Relaxed structures: ZrSi3O8

In ZrSi3O8 at 12 GPa, every Zr atom was replaced by Mo or Hf. Each began in the structure of ZrSi3O8, and the atoms and the lattice relaxed at 12 GPa within its symmetry.

MoSi3O8 (P-4m2), at 12 GPa, spin-polarized, relaxed in PBE (VASP):
{"group": "P-4m2", "cell": {"a": 3.539, "c": 8.969}, "sites": [["Mo", "1a", 0, 0, 0], ["O", "2e", 0, 0, 0.2355], ["O", "2f", 0.5, 0.5, 0.3047], ["O", "2g", 0, 0.5, 0.0766], ["O", "2g", 0, 0.5, 0.466], ["Si", "1c", 0.5, 0.5, 0.5], ["Si", "2g", 0, 0.5, 0.2722]]}

HfSi3O8 (P-4m2), at 12 GPa, relaxed in PBE (VASP):
{"group": "P-4m2", "cell": {"a": 3.567, "c": 9.089}, "sites": [["Hf", "1a", 0, 0, 0], ["O", "2e", 0, 0, 0.2398], ["O", "2f", 0.5, 0.5, 0.3078], ["O", "2g", 0, 0.5, 0.0836], ["O", "2g", 0, 0.5, 0.4673], ["Si", "1c", 0.5, 0.5, 0.5], ["Si", "2g", 0, 0.5, 0.2766]]}
